Relaxed structures: Pt2GeSi

Films of Pt2GeSi with (010) faces were cut to different thicknesses. Each has the bulk's composition, and bare surfaces. Indices refer to the conventional cell of the ordered crystal (P21/m). The in-plane lattice was held at the bulk's, and all atoms relaxed.

The (010) surface of Pt2GeSi (P21/m), 3.7 Å film, relaxed in PBE (Quantum ESPRESSO):
8
Lattice="6.1265 -0.0003 0 -0.0314 5.7278 0 0 0 14.8381" pbc="T T F"
Ge 3.04 4.294 5.906
Si -0.008 1.431 6.255
Pt 1.56 0.002 7.414
Pt 1.543 2.865 7.423
Pt 4.552 2.862 7.415
Pt 4.535 5.726 7.424
Si -0.023 4.297 8.583
Ge 3.055 1.433 8.932
